Computed properties of Mg4ScAg5 (P4/mmm)

Mg4ScAg5 was built from Mg4ZrAg5 (P4/mmm) by replacing Zr by Sc.

Method
VASP relaxed the cell in r2SCAN, with PBE PAW potentials (Mg, Sc_sv, Ag), a 450 eV cutoff, Gaussian smearing of 0.1 eV. That geometry also served for LAK (VASP). A copy was also relaxed with the machine-learned potential PET-OMat-S.

Computing times, on virtual CPUs of a shared AMD EPYC server
Method | k-points | One run
r2SCAN (VASP) | 9×9×2 | 3.7 min on 1 CPU
r2SCAN+SOC (VASP) | 9×9×2 | 3.6 min on 6 CPUs
LAK (VASP) | 9×9×2 | 13 min on 1 CPU
TM (VASP) | 9×9×2 | 9.6 min on 8 CPUs
PET-OMat-S | n/a | under 1 s on 1 CPU
One run is the wall time to compute the 10-atom cell from scratch, at fixed geometry with those k-points, plus any analysis of its bands, orbitals and charges, which differs between methods.

Optical values are for the mean permittivity over polarisations, from direct transitions, broadened by 0.1 eV or more, and lack excitons, local fields and phonons. They have a k-mesh of their own (14×14×4), which can leave them a few per cent off. Free electrons have Gaussian fillings of 0.2 eV here, and an assumed damping of 0.1 eV. In tests on known metals, the reflectance of orange or red light was typically 5 points off, but up to 30 in coloured ones such as copper and gold. In tests on known crystals, the index and extinction at 193 nm were typically 0.1 off, and at times 0.6. The density of states is a broadened average over interpolated bands, and can be 20% or more from the value at the Fermi level itself.

Properties
Property | r2SCAN | PET-OMat-S | LAK
Formation energy (eV/atom) | −0.228 | −0.259 | n/a
Volume per atom (Å³) | 18.37 | 18.94 | n/a
Reflectance at 589 nm (%) | 66.8 | n/a | 60.1
Refractive index at 589 nm | 1.75 | n/a | 1.74
Extinction coefficient at 193 nm | 1.56 | n/a | 1.53
Bulk modulus (GPa) | n/a | 64 | n/a
Density of states at E_F (states/eV per atom) | 0.39 | n/a | 0.38

It has no band gap in r2SCAN, and the states at the Fermi level are mainly Sc d, Ag p and Ag d.

Stability
At 0 K, PET-OMat-S finds no imaginary vibration in a supercell of 40 atoms.

Structure
The crystal is tetragonal (P4/mmm). Its primitive cell in fractional coordinates:
a, b, c = 3.306, 3.306, 16.806 Å; α, β, γ = 90°, 90°, 90°
Mg 0 0 0.2056
Mg 0 0 0.7944
Mg 0 0 0.4026
Mg 0 0 0.5974
Sc 0 0 0
Ag 0.5 0.5 0.5
Ag 0.5 0.5 0.1067
Ag 0.5 0.5 0.8933
Ag 0.5 0.5 0.3054
Ag 0.5 0.5 0.6946